Relaxed structures: MgZn4S3Te2

One point defect at a time was put into MgZn4S3Te2: Te vacancy (next to 1 Mg and 3 Zn); Te vacancy (next to 3 Mg and 1 Zn); Cu interstitial. The perfect cell has 30 atoms. Its lattice was held, and the atoms relaxed.

MgZn4S3Te2 (Cm), relaxed in r2SCAN:
{"group": "Cm", "cell": {"a": 7.002, "b": 4.043, "c": 16.962, "beta": 97.91}, "sites": [["Mg", "2a", 0.1321, 0, 0.3973], ["S", "2a", 0.1761, 0.5, 0.0289], ["S", "2a", 0.2239, 0, 0.671], ["S", "2a", 0.4499, 0.5, 0.85], ["Te", "2a", 0.0775, 0, 0.2319], ["Te", "2a", 0.4911, 0, 0.4743], ["Zn", "2a", 0.0439, 0.5, 0.6309], ["Zn", "2a", 0.2225, 0.5, 0.1669], ["Zn", "2a", 0.2699, 0, 0.8099], ["Zn", "2a", 0.4962, 0.5, 0.9889]]}

MgZn4S3Te2 (Cm), relaxed in PBEsol:
{"group": "Cm", "cell": {"a": 6.94, "b": 4.007, "c": 16.904, "beta": 97.87}, "sites": [["Mg", "2a", 0.3681, 0.5, 0.6032], ["S", "2a", 0.0502, 0, 0.15], ["S", "2a", 0.2757, 0.5, 0.3285], ["S", "2a", 0.3242, 0, 0.9717], ["Te", "2a", 0.0084, 0.5, 0.5242], ["Te", "2a", 0.4226, 0.5, 0.7687], ["Zn", "2a", 0.0041, 0, 0.0114], ["Zn", "2a", 0.2301, 0.5, 0.1899], ["Zn", "2a", 0.2777, 0, 0.8341], ["Zn", "2a", 0.4556, 0, 0.3683]]}

MgZn4S3Te2 (Cm), relaxed in r2SCAN+D3(BJ)-ATM:
{"group": "Cm", "cell": {"a": 6.969, "b": 4.024, "c": 16.898, "beta": 97.9}, "sites": [["Mg", "2a", 0.368, 0.5, 0.6029], ["S", "2a", 0.0501, 0, 0.1501], ["S", "2a", 0.2761, 0.5, 0.329], ["S", "2a", 0.3239, 0, 0.9713], ["Te", "2a", 0.0089, 0.5, 0.5255], ["Te", "2a", 0.4224, 0.5, 0.768], ["Zn", "2a", 0.0038, 0, 0.0111], ["Zn", "2a", 0.23, 0.5, 0.19], ["Zn", "2a", 0.2775, 0, 0.8333], ["Zn", "2a", 0.4561, 0, 0.369]]}

A neutral Te vacancy (next to 1 Mg and 3 Zn) in MgZn4S3Te2 (Cm), 30-atom cell, relaxed in r2SCAN:
29
Lattice="0 -7.0022 0 -6.0641 3.5011 0 2.0214 -1.167 -16.8011" pbc="T T T"
Zn 0.001 -4.667 -16.726
Zn -4.043 2.333 -16.726
Zn -2.023 -1.166 -16.551
S 0 -4.667 -14.337
S -4.044 2.333 -14.337
S -2.023 -1.166 -14.223
Zn 0.016 -6.992 -13.629
Zn -2.022 -3.52 -13.629
Zn -4.06 0.01 -13.622
S 0.007 -6.998 -11.263
S -2.021 -3.509 -11.263
S -4.05 0.004 -11.25
Zn -4.041 -2.336 -10.585
Zn -0.005 -2.331 -10.585
Zn -2.019 1.166 -10.585
Te -1.947 -5.798 -7.911
Te -4.038 -2.418 -7.911
Te -0.067 -2.295 -7.911
Mg -4.04 -0.001 -6.869
Mg -2.018 -3.503 -6.497
Mg 0.004 -0.002 -6.497
Te -2.025 -3.499 -3.744
Te -0.003 0.002 -3.744
Zn -5.525 -0.852 -2.897
Zn -2.566 -0.853 -2.897
Zn -4.046 1.71 -2.897
S 0.054 -4.637 -0.547
S -2.076 -1.135 -0.548
S -4.043 2.271 -0.547

A neutral Te vacancy (next to 1 Mg and 3 Zn) in MgZn4S3Te2 (Cm), 30-atom cell, relaxed in PBEsol:
29
Lattice="0 -6.9405 0 -6.0106 3.4702 0 2.0035 -1.1567 -16.745" pbc="T T T"
Zn 0.001 -4.627 -16.682
Zn -4.006 2.313 -16.682
Zn -2.003 -1.157 -16.496
S -0.001 -4.626 -14.303
S -4.008 2.314 -14.303
S -2.005 -1.156 -14.18
Zn 0.017 -6.929 -13.583
Zn -2.005 -3.491 -13.583
Zn -4.026 0.011 -13.584
S 0.006 -6.936 -11.226
S -2.004 -3.478 -11.226
S -4.016 0.005 -11.224
Zn -4.005 -2.309 -10.549
Zn -0.001 -2.313 -10.546
Zn -2.007 1.153 -10.549
Te -1.952 -5.756 -7.893
Te -4.005 -2.371 -7.893
Te -0.052 -2.283 -7.89
Mg -4.005 -0.001 -6.718
Mg 0.001 -6.939 -6.473
Mg -2.004 -3.472 -6.473
Te -2.003 -3.47 -3.716
Te 0 -0.001 -3.716
Zn -5.466 -0.844 -2.898
Zn -2.548 -0.842 -2.898
Zn -4.006 1.685 -2.898
S 0.057 -4.595 -0.56
S -2.059 -1.125 -0.56
S -4.006 2.248 -0.56

A neutral Te vacancy (next to 1 Mg and 3 Zn) in MgZn4S3Te2 (Cm), 30-atom cell, relaxed in r2SCAN+D3(BJ)-ATM:
29
Lattice="0 -6.969 0 -6.0353 3.4845 0 2.0118 -1.1615 -16.7373" pbc="T T T"
Zn 0 -4.646 -16.676
Zn -4.023 2.323 -16.676
Zn -2.011 -1.162 -16.494
S -0.001 -4.646 -14.291
S -4.024 2.324 -14.291
S -2.012 -1.161 -14.172
Zn 0.017 -6.958 -13.573
Zn -2.012 -3.504 -13.573
Zn -4.042 0.01 -13.577
S 0.007 -6.965 -11.21
S -2.012 -3.492 -11.21
S -4.032 0.005 -11.212
Zn -4.021 -2.317 -10.533
Zn 0 -2.323 -10.532
Zn -2.016 1.157 -10.533
Te -1.976 -5.79 -7.867
Te -4.021 -2.363 -7.867
Te -0.034 -2.303 -7.866
Mg -4.023 -0.001 -6.685
Mg 0.002 -6.969 -6.493
Mg -2.011 -3.486 -6.493
Te -2.013 -3.484 -3.745
Te -0.001 0.001 -3.745
Zn -5.498 -0.851 -2.911
Zn -2.55 -0.851 -2.911
Zn -4.024 1.702 -2.911
S 0.057 -4.613 -0.564
S -2.067 -1.129 -0.564
S -4.023 2.258 -0.564

A neutral Te vacancy (next to 3 Mg and 1 Zn) in MgZn4S3Te2 (Cm), 30-atom cell, relaxed in r2SCAN:
29
Lattice="0 -7.0022 0 -6.0641 3.5011 0 2.0214 -1.167 -16.8011" pbc="T T T"
Zn -0.001 -4.67 -16.638
Zn -2.02 -1.166 -16.638
Zn -4.044 2.335 -16.637
S -0.003 -4.671 -14.253
S -2.02 -1.163 -14.253
S -4.038 2.331 -14.252
Zn -2.021 -3.48 -13.586
Zn -4.06 -0.011 -13.586
Zn 0.019 -0.011 -13.586
S -2.022 -3.509 -11.2
S -4.036 0.005 -11.2
S -0.009 0.005 -11.199
Zn -2.023 1.168 -10.94
Zn -4.043 -2.333 -10.399
Zn -0.001 -2.334 -10.399
Te -4.042 -2.334 -7.796
Te 0 -2.334 -7.796
Mg -2.021 -4.027 -6.783
Mg -3.588 0.263 -6.783
Mg -0.455 0.263 -6.783
Te -2.021 -3.491 -3.954
Te -4.051 -0.006 -3.954
Te 0.009 -0.005 -3.954
Zn -0.019 -4.68 -2.857
Zn -2.021 -1.144 -2.857
Zn -4.023 2.323 -2.859
S 0.001 -4.668 -0.493
S -2.022 -1.168 -0.493
S -4.045 2.335 -0.494

A neutral Te vacancy (next to 3 Mg and 1 Zn) in MgZn4S3Te2 (Cm), 30-atom cell, relaxed in PBEsol:
29
Lattice="0 -6.9405 0 -6.0106 3.4702 0 2.0035 -1.1567 -16.745" pbc="T T T"
Zn -0.001 -4.629 -16.576
Zn -2.003 -1.155 -16.576
Zn -4.009 2.315 -16.575
S -0.002 -4.63 -14.207
S -2.002 -1.153 -14.207
S -4.002 2.31 -14.206
Zn -2.002 -3.453 -13.539
Zn -4.022 -0.01 -13.539
Zn 0.016 -0.009 -13.538
S -2.005 -3.47 -11.166
S -4.008 0.001 -11.166
S -0.003 0.002 -11.165
Zn -2.005 1.158 -10.907
Zn -4.008 -2.313 -10.376
Zn -0.001 -2.313 -10.376
Te -4.006 -2.314 -7.78
Te 0.001 -2.314 -7.78
Mg -2.003 -4.002 -6.764
Mg -3.546 0.265 -6.764
Mg -0.46 0.265 -6.764
Te -2.003 -3.455 -3.944
Te -4.02 -0.008 -3.944
Te 0.013 -0.007 -3.945
Zn -0.023 -4.641 -2.833
Zn -2.003 -1.13 -2.833
Zn -3.984 2.3 -2.835
S 0 -4.626 -0.488
S -2.004 -1.157 -0.488
S -4.009 2.315 -0.489

A neutral Te vacancy (next to 3 Mg and 1 Zn) in MgZn4S3Te2 (Cm), 30-atom cell, relaxed in r2SCAN+D3(BJ)-ATM:
29
Lattice="0 -6.969 0 -6.0353 3.4845 0 2.0118 -1.1615 -16.7373" pbc="T T T"
Zn -0.001 -4.648 -16.576
Zn -2.011 -1.16 -16.576
Zn -4.025 2.324 -16.575
S -0.003 -4.649 -14.197
S -2.011 -1.158 -14.197
S -4.019 2.32 -14.196
Zn -2.011 -3.466 -13.532
Zn -4.039 -0.01 -13.532
Zn 0.017 -0.01 -13.531
S -2.013 -3.491 -11.152
S -4.019 0.004 -11.152
S -0.007 0.004 -11.151
Zn -2.013 1.162 -10.874
Zn -4.024 -2.322 -10.36
Zn -0.001 -2.323 -10.36
Te -4.023 -2.323 -7.764
Te 0.001 -2.323 -7.764
Mg -2.011 -4.013 -6.764
Mg -3.566 0.264 -6.764
Mg -0.457 0.264 -6.764
Te -2.011 -3.473 -3.949
Te -4.033 -0.006 -3.949
Te 0.01 -0.006 -3.949
Zn -0.02 -4.658 -2.848
Zn -2.011 -1.138 -2.848
Zn -4.003 2.311 -2.849
S 0.001 -4.645 -0.492
S -2.012 -1.162 -0.492
S -4.026 2.324 -0.492

A neutral Cu interstitial in MgZn4S3Te2 (Cm), 30-atom cell, spin-polarized, relaxed in r2SCAN:
31
Lattice="0 -7.0022 0 -6.0641 3.5011 0 2.0214 -1.167 -16.8011" pbc="T T T"
Zn -0.03 -4.678 -16.614
Zn -2.07 -1.177 -16.597
Zn 1.982 -1.16 -16.597
S -0.043 -4.67 -14.296
S -2.07 -1.169 -14.274
S -4.088 2.338 -14.274
Zn -2.058 -3.507 -13.646
Zn -4.097 -0.003 -13.645
Zn -0.048 0.009 -13.645
S -0.053 -6.969 -11.319
S -2.046 -3.514 -11.32
S -4.121 -0.01 -11.319
Zn -4.068 -2.346 -10.714
Zn -0.053 -2.301 -10.711
Zn -2.1 1.156 -10.711
Te -4.015 -2.377 -8.066
Te -0.069 -2.21 -8.062
Te -2.186 1.124 -8.062
Cu -0.068 -4.655 -7.556
Mg -0.066 -6.955 -6.546
Mg -2.062 -3.504 -6.546
Mg -4.14 -0.006 -6.546
Te -2.083 -3.492 -3.81
Te -4.058 0.008 -3.813
Te -0.038 -0.031 -3.813
Zn -0.037 -4.674 -2.794
Zn -2.059 -1.17 -2.715
Zn -4.082 2.328 -2.715
S -0.036 -4.674 -0.474
S -2.06 -1.168 -0.421
S -4.084 2.328 -0.421

A neutral Cu interstitial in MgZn4S3Te2 (Cm), 30-atom cell, spin-polarized, relaxed in PBEsol:
31
Lattice="0 -6.9405 0 -6.0106 3.4702 0 2.0035 -1.1567 -16.745" pbc="T T T"
Zn -0.037 -4.632 -16.552
Zn -2.058 -1.162 -16.533
Zn 1.958 -1.147 -16.533
S -0.047 -4.626 -14.245
S -2.056 -1.157 -14.22
S -4.056 2.319 -14.22
Zn -2.043 -3.474 -13.6
Zn -4.065 -0.002 -13.599
Zn -0.051 0.011 -13.599
S -0.05 -6.909 -11.282
S -2.025 -3.484 -11.283
S -4.082 -0.013 -11.282
Zn -4.031 -2.326 -10.694
Zn -0.049 -2.285 -10.691
Zn -2.075 1.145 -10.691
Te -3.942 -2.378 -8.057
Te -0.052 -2.176 -8.054
Te -2.171 1.093 -8.054
Cu -0.051 -4.624 -7.652
Mg -0.05 -6.883 -6.511
Mg -2.008 -3.494 -6.51
Mg -4.105 -0.025 -6.511
Te -2.074 -3.456 -3.785
Te -4.036 0.014 -3.788
Te -0.049 -0.021 -3.788
Zn -0.048 -4.626 -2.757
Zn -2.052 -1.153 -2.686
Zn -4.058 2.314 -2.686
S -0.043 -4.629 -0.457
S -2.049 -1.154 -0.406
S -4.055 2.312 -0.406

A neutral Cu interstitial in MgZn4S3Te2 (Cm), 30-atom cell, spin-polarized, relaxed in r2SCAN+D3(BJ)-ATM:
31
Lattice="0 -6.969 0 -6.0353 3.4845 0 2.0118 -1.1615 -16.7373" pbc="T T T"
Zn -0.035 -4.652 -16.552
Zn -2.066 -1.168 -16.534
Zn 1.967 -1.151 -16.534
S -0.045 -4.646 -14.239
S -2.063 -1.162 -14.217
S -4.072 2.328 -14.217
Zn -2.051 -3.489 -13.594
Zn -4.08 -0.002 -13.594
Zn -0.05 0.01 -13.594
S -0.051 -6.937 -11.274
S -2.034 -3.498 -11.275
S -4.099 -0.012 -11.274
Zn -4.046 -2.336 -10.674
Zn -0.049 -2.292 -10.67
Zn -2.086 1.149 -10.67
Te -3.977 -2.376 -8.039
Te -0.057 -2.198 -8.035
Te -2.171 1.109 -8.035
Cu -0.056 -4.64 -7.543
Mg -0.055 -6.925 -6.521
Mg -2.037 -3.497 -6.52
Mg -4.112 -0.014 -6.521
Te -2.08 -3.471 -3.798
Te -4.047 0.013 -3.801
Te -0.046 -0.026 -3.801
Zn -0.044 -4.647 -2.78
Zn -2.057 -1.16 -2.702
Zn -4.071 2.322 -2.702
S -0.042 -4.648 -0.468
S -2.057 -1.16 -0.416
S -4.071 2.321 -0.416
